Crystal record: Mo4GeSi7 (Pmm2)

Mo4GeSi7 was modelled from W4GeSi7 (Pmm2; itself made from WSi2 by substitution) by replacing W by Mo.

The geometry is from r2SCAN (our DFT code, 500 eV cutoff) under symmetry constraints. Values from PBEsol (our DFT code) follow a separate relaxation.

Computing times, on virtual CPUs of a shared AMD EPYC server
Method | k-points | One run
r2SCAN (our DFT code) | 10×5×4 | 76 s on 1 CPU
PBEsol (our DFT code) | 10×5×4 | 45 s on 1 CPU
SCAN (VASP) | 10×5×4 | not given
HSE06 (our DFT code) | 10×5×4 | 1.8 min on 4 CPUs
HISS (our DFT code) | 10×5×4 | 2.2 min on 4 CPUs
One run is the wall time to compute the 12-atom cell from scratch, at fixed geometry with those k-points, plus any analysis of its bands, orbitals and charges, which differs between methods.

The resistivity is only the part that phonons cause in a perfect, ordered crystal, by the Boltzmann equation with harmonic phonons and no thermal expansion. In tests, half of 74 compounds measured 1.1 to 2 times r2SCAN's value, or 1.2 to 2.1 times PBEsol's, in part from their defects. A quarter measured more, carbides often several times as much, and a few about a third less than was computed. The mean over directions is the inverse of the mean conductivity, and is near a polycrystal's value.

The crystal is orthorhombic (Pmm2). Its primitive cell in fractional coordinates:
a, b, c = 3.217, 6.437, 7.862 Å; α, β, γ = 90°, 90°, 90°
Si 0 0 0.6656
Si 0 0 0.3376
Si 0.5 0.2445 0.1613
Si 0.5 0.2504 0.8348
Si 0 0.5 0.667
Si 0.5 0.7555 0.1613
Si 0.5 0.7496 0.8348
Ge 0 0.5 0.3347
Mo 0 0 0.9998
Mo 0.5 0.2469 0.5028
Mo 0 0.5 0.9977
Mo 0.5 0.7531 0.5028

At 0 K, r2SCAN finds no imaginary vibration in a supercell of 192 atoms.

Property | Method and value
Formation energy (eV/atom) | r2SCAN gives −0.416, PBEsol gives −0.552
Volume per atom (Å³) | r2SCAN gives 13.57, PBEsol gives 13.46
Resistivity from phonons at 300 K (mean over directions), in μΩ cm | r2SCAN gives 17.1, PBEsol gives 16.8
Bulk modulus (GPa) | PBEsol gives 214

It has no band gap in r2SCAN, and the states at the Fermi level are mainly Mo d. It has none in HSE06 or HISS either.